Relaxed structures: Ga2Al2PAs3

In Ga2Al2PAs3, a fraction x of the As atoms was replaced by Sb. Every composition used one cell of 8 atoms with 3 of these sites, and the atoms and the lattice relaxed.

Ga2Al2PAs3 (Fmm2), relaxed in WC (GPAW):
{"group": "Fmm2", "cell": {"a": 7.968, "b": 7.972, "c": 11.252}, "sites": [["Al", "8d", 0.2435, 0, 0.2522], ["As", "4a", 0, 0, 0.8738], ["As", "8b", 0.25, 0.25, 0.1257], ["Ga", "8c", 0, 0.2445, 0.4979], ["P", "4a", 0, 0, 0.3744]]}

Ga2Al2PAs3 (Fmm2), relaxed in MS2 (GPAW):
{"group": "Fmm2", "cell": {"a": 7.966, "b": 7.977, "c": 11.251}, "sites": [["Al", "8d", 0.2436, 0, 0.2522], ["As", "4a", 0, 0, 0.874], ["As", "8b", 0.25, 0.25, 0.1258], ["Ga", "8c", 0, 0.2448, 0.498], ["P", "4a", 0, 0, 0.3741]]}

Ga2Al2PAs3 (Fmm2), relaxed in MS1 (VASP):
{"group": "Fmm2", "cell": {"a": 7.982, "b": 7.99, "c": 11.284}, "sites": [["Al", "8d", 0.2432, 0, 0.7476], ["As", "4a", 0, 0, 0.1258], ["As", "8b", 0.25, 0.25, 0.3746], ["Ga", "8c", 0, 0.2449, 0.5026], ["P", "4a", 0, 0, 0.6248]]}

Ga2Al2PAs3 (Fmm2), relaxed in revPBE0+SOC (our DFT code):
{"group": "Fmm2", "cell": {"a": 7.992, "b": 7.992, "c": 11.292}, "sites": [["Al", "8d", 0.2437, 0, 0.2522], ["As", "4a", 0, 0, 0.8742], ["As", "8b", 0.25, 0.25, 0.1254], ["Ga", "8c", 0, 0.2442, 0.4979], ["P", "4a", 0, 0, 0.3748]]}

Ga2Al2PAs3 (Fmm2), relaxed in LDA (SIESTA):
{"group": "Fmm2", "cell": {"a": 7.92, "b": 7.922, "c": 11.189}, "sites": [["Al", "8c", 0, 0.2435, 0.2523], ["As", "4a", 0, 0, 0.8743], ["As", "8b", 0.25, 0.25, 0.1253], ["Ga", "8d", 0.244, 0, 0.4978], ["P", "4a", 0, 0, 0.3751]]}

Ga2Al2PSbAs2 (Fmm2), relaxed in PBEsol (our DFT code):
{"group": "Fmm2", "cell": {"a": 8.112, "b": 8.113, "c": 11.41}, "sites": [["Al", "8d", 0.2303, 0, 0.2476], ["As", "8b", 0.25, 0.25, 0.1252], ["Ga", "8c", 0, 0.2327, 0.502], ["P", "4a", 0, 0, 0.376], ["Sb", "4a", 0, 0, 0.8744]]}

Ga2Al2PSbAs2 (Fmm2), relaxed in WC (GPAW):
{"group": "Fmm2", "cell": {"a": 8.132, "b": 8.134, "c": 11.437}, "sites": [["Al", "8c", 0, 0.2306, 0.2478], ["As", "8b", 0.25, 0.25, 0.1257], ["Ga", "8d", 0.2337, 0, 0.5019], ["P", "4a", 0, 0, 0.375], ["Sb", "4a", 0, 0, 0.874]]}

Ga2Al2PSbAs2 (Fmm2), relaxed in MS2 (GPAW):
{"group": "Fmm2", "cell": {"a": 8.133, "b": 8.139, "c": 11.437}, "sites": [["Al", "8c", 0, 0.231, 0.2478], ["As", "8b", 0.25, 0.25, 0.1256], ["Ga", "8d", 0.2335, 0, 0.502], ["P", "4a", 0, 0, 0.3743], ["Sb", "4a", 0, 0, 0.8748]]}

Ga2Al2PSbAs2 (Fmm2), relaxed in HSE06 (VASP):
{"group": "Fmm2", "cell": {"a": 8.13, "b": 8.133, "c": 11.443}, "sites": [["Al", "8c", 0, 0.2308, 0.7524], ["As", "8b", 0.25, 0.25, 0.3745], ["Ga", "8d", 0.2328, 0, 0.498], ["P", "4a", 0, 0, 0.6247], ["Sb", "4a", 0, 0, 0.1257]]}

Ga2Al2PSbAs2 (Fmm2), relaxed in revPBE0+SOC (our DFT code):
{"group": "Fmm2", "cell": {"a": 8.164, "b": 8.165, "c": 11.492}, "sites": [["Al", "8c", 0, 0.2311, 0.2478], ["As", "8b", 0.25, 0.25, 0.1255], ["Ga", "8d", 0.2331, 0, 0.5019], ["P", "4a", 0, 0, 0.3753], ["Sb", "4a", 0, 0, 0.8743]]}

Ga2Al2PSbAs2 (Fmm2), relaxed in LDA (SIESTA):
{"group": "Fmm2", "cell": {"a": 8.088, "b": 8.089, "c": 11.384}, "sites": [["Al", "8d", 0.2306, 0, 0.2478], ["As", "8b", 0.25, 0.25, 0.1253], ["Ga", "8c", 0, 0.2328, 0.5018], ["P", "4a", 0, 0, 0.3758], ["Sb", "4a", 0, 0, 0.8744]]}

Ga2Al2PSb2As (C2), relaxed in PBEsol (our DFT code):
{"group": "C2", "cell": {"a": 8.275, "b": 11.625, "c": 5.851, "beta": 134.99}, "sites": [["Al", "4c", 0.2158, 0.2524, 0.459], ["As", "2b", 0, 0.1242, 0.5], ["Ga", "4c", 0.2438, 0.4977, 0.0233], ["P", "2a", 0, 0.3761, 0], ["Sb", "2a", 0, 0.8742, 0], ["Sb", "2b", 0, 0.6253, 0.5]]}

Ga2Al2PSb2As (C2), relaxed in WC (GPAW):
{"group": "C2", "cell": {"a": 8.287, "b": 11.643, "c": 5.858, "beta": 134.96}, "sites": [["Al", "4c", 0.2166, 0.7476, 0.9735], ["As", "2b", 0, 0.8751, 0.5], ["Ga", "4c", 0.2442, 0.5022, 0.4664], ["P", "2a", 0, 0.6248, 0], ["Sb", "2a", 0, 0.1261, 0], ["Sb", "2b", 0, 0.3744, 0.5]]}

Ga2Al2PSb2As (C2), relaxed in MS1 (VASP):
{"group": "C2", "cell": {"a": 8.318, "b": 11.678, "c": 5.887, "beta": 134.91}, "sites": [["Al", "4c", 0.2165, 0.7475, 0.9737], ["As", "2b", 0, 0.875, 0.5], ["Ga", "4c", 0.2445, 0.5026, 0.4654], ["P", "2a", 0, 0.6244, 0], ["Sb", "2a", 0, 0.1251, 0], ["Sb", "2b", 0, 0.3752, 0.5]]}

Ga2Al2PSb2As (C2), relaxed in revPBE0+SOC (our DFT code):
{"group": "C2", "cell": {"a": 8.33, "b": 11.712, "c": 5.889, "beta": 134.98}, "sites": [["Al", "4c", 0.2172, 0.7477, 0.9739], ["As", "2b", 0, 0.8752, 0.5], ["Ga", "4c", 0.2439, 0.5022, 0.4649], ["P", "2a", 0, 0.6246, 0], ["Sb", "2a", 0, 0.1259, 0], ["Sb", "2b", 0, 0.3745, 0.5]]}

Ga2Al2PSb3 (Fmm2), relaxed in PBEsol (our DFT code):
{"group": "Fmm2", "cell": {"a": 8.432, "b": 8.436, "c": 11.886}, "sites": [["Al", "8c", 0, 0.2289, 0.2572], ["Ga", "8d", 0.2317, 0, 0.4933], ["P", "4a", 0, 0, 0.3762], ["Sb", "4a", 0, 0, 0.874], ["Sb", "8b", 0.25, 0.25, 0.1243]]}

Ga2Al2PSb3 (Fmm2), relaxed in WC (GPAW):
{"group": "Fmm2", "cell": {"a": 8.437, "b": 8.442, "c": 11.89}, "sites": [["Al", "8d", 0.2291, 0, 0.2571], ["Ga", "8c", 0, 0.2328, 0.4936], ["P", "4a", 0, 0, 0.3755], ["Sb", "4a", 0, 0, 0.8738], ["Sb", "8b", 0.25, 0.25, 0.1247]]}

Ga2Al2PSb3 (Fmm2), relaxed in MS2 (GPAW):
{"group": "Fmm2", "cell": {"a": 8.435, "b": 8.456, "c": 11.899}, "sites": [["Al", "8d", 0.2295, 0, 0.257], ["Ga", "8c", 0, 0.2325, 0.4937], ["P", "4a", 0, 0, 0.3749], ["Sb", "4a", 0, 0, 0.8748], ["Sb", "8b", 0.25, 0.25, 0.1244]]}

Ga2Al2PSb3 (Fmm2), relaxed in MS1 (VASP):
{"group": "Fmm2", "cell": {"a": 8.473, "b": 8.477, "c": 11.975}, "sites": [["Al", "8d", 0.2299, 0, 0.7428], ["Ga", "8c", 0, 0.2287, 0.5064], ["P", "4a", 0, 0, 0.6256], ["Sb", "4a", 0, 0, 0.124], ["Sb", "8b", 0.25, 0.25, 0.376]]}

Ga2Al2PSb3 (Fmm2), relaxed in HSE06 (VASP):
{"group": "Fmm2", "cell": {"a": 8.461, "b": 8.462, "c": 11.929}, "sites": [["Al", "8d", 0.2294, 0, 0.7429], ["Ga", "8c", 0, 0.2317, 0.5066], ["P", "4a", 0, 0, 0.6245], ["Sb", "4a", 0, 0, 0.1259], ["Sb", "8b", 0.25, 0.25, 0.3753]]}

Ga2Al2PSb3 (Fmm2), relaxed in revPBE0+SOC (our DFT code):
{"group": "Fmm2", "cell": {"a": 8.491, "b": 8.493, "c": 11.975}, "sites": [["Al", "8d", 0.2296, 0, 0.2571], ["Ga", "8c", 0, 0.2319, 0.4935], ["P", "4a", 0, 0, 0.3754], ["Sb", "4a", 0, 0, 0.874], ["Sb", "8b", 0.25, 0.25, 0.1248]]}

Ga2Al2PSb3 (Fmm2), relaxed in LDA (SIESTA):
{"group": "Fmm2", "cell": {"a": 8.401, "b": 8.404, "c": 11.847}, "sites": [["Al", "8c", 0, 0.2293, 0.7429], ["Ga", "8d", 0.2319, 0, 0.5066], ["P", "4a", 0, 0, 0.624], ["Sb", "4a", 0, 0, 0.1259], ["Sb", "8b", 0.25, 0.25, 0.3756]]}
